Computed properties of Ca4N2BrI (R-3m)

The starting structure is a calculated one, made by putting other elements into a structure from the Materials Project or the Crystallography Open Database and relaxing it with the learned potential PET-OMat.

Method
Structure relaxed by r2SCAN in the program VASP. Also run on that structure: the hybrid HSE06 (VASP). Relaxed separately: PBEsol (VASP).

Computing times, on virtual CPUs of a shared AMD EPYC server
Method | k-points | One run
r2SCAN (VASP) | 7×7×7 | 4.8 min on 2 CPUs
PBEsol (VASP) | 7×7×7 | 3.7 min on 1 CPU
MGGAC (VASP) | 7×7×7 | 7.8 min on 1 CPU
r2SCAN+rVV10 (VASP) | 7×7×7 | 4.2 min on 6 CPUs
HSE06 (VASP) | 4×4×4 | 7.3 min on 16 CPUs
DD-r2SCANH (VASP) | 4×4×4 | 6.7 min on 16 CPUs
One run is the wall time to compute the 8-atom cell from scratch, at fixed geometry with those k-points, plus any analysis of its bands, orbitals and charges, which differs between methods. One run of DD-r2SCANH (VASP) leaves out the run for its permittivity.

Spin-orbit coupling is left out of the properties listed below, though the crystal holds I. The formation energy's elemental references include the Br2 molecule and the I2 molecule.

Structure
The crystal is trigonal (R-3m). Its primitive cell in POSCAR format:
Ca4N2BrI
1.0
1.8817 3.2593 0
-1.8817 3.2593 0
0 -2.1729 14.1322
N Ca Br I
2 4 1 1
Direct
0.247 0.247 0.7411
0.753 0.753 0.2589
0.1147 0.1147 0.3441
0.8853 0.8853 0.6559
0.3912 0.3912 0.1735
0.6088 0.6088 0.8265
0.5 0.5 0.5
0 0 0

Properties
Band gap (eV): r2SCAN gives 2.74, HSE06 gives 3.43, PBEsol gives 2.19
Formation energy (eV/atom): r2SCAN gives −1.572, PBEsol gives −1.454
Volume per atom (Å³): r2SCAN gives 21.67, PBEsol gives 20.98
Bulk modulus (GPa): r2SCAN gives 58, PBEsol gives 58
Harmonic-mean electron mass (m_e): r2SCAN gives 0.569, PBEsol gives 0.540
Harmonic-mean hole mass (m_e): r2SCAN gives 0.85, PBEsol gives 0.59

In r2SCAN the gap is indirect; the valence edge is mainly N p and I p; the conduction edge is mainly Ca d.

Stability
At 0 K, PBEsol finds no imaginary vibration at the zone centre.